Crystal record: Ti2HfCN2 (Imm2)

The starting structure is that of TiN (Fm-3m), with 1/3 of the Ti replaced by Hf and 1/3 of the N replaced by C in one ordered arrangement.

Structure relaxed by PBEsol in the program Quantum ESPRESSO. Relaxed separately: the machine-learned potential PET-OMat-S.

Computing times, on virtual CPUs of a shared server
Method | k-points | One run
PBEsol (Quantum ESPRESSO) | 11×11×11 | 74 s on 8 CPUs
PET-OMat-S | n/a | under 1 s on 1 CPU
One run is the wall time to compute the 6-atom cell from scratch, at fixed geometry with those k-points, plus any analysis of its bands, orbitals and charges, which differs between methods.

The density of states is a broadened average over interpolated bands, and can be 20% or more from the value at the Fermi level itself. The formation energy's elemental references include diamond-cubic C.

Property | PBEsol | PET-OMat-S
Formation energy (eV/atom) | −1.628 | −1.513
Volume per atom (Å³) | 10.29 | 10.62
Bulk modulus (GPa) | n/a | 251
Density of states at E_F (states/eV per atom) | 0.36 | n/a

It has no band gap in PBEsol, and the states at the Fermi level are mainly Ti d.

At 0 K, PET-OMat-S finds no imaginary vibration in a supercell of 48 atoms.

Orthorhombic, Imm2 (No. 44), with a = 3.080 Å, b = 4.337 Å, c = 9.247 Å
C 2b (0, 1/2, 0.327)
N 2b (1/2, 0, 0.499), 2b (1/2, 0, 0.173)
Ti 2a (0, 0, 0.671), 2a (0, 0, 0.331)
Hf 2a (0, 0, 0.000)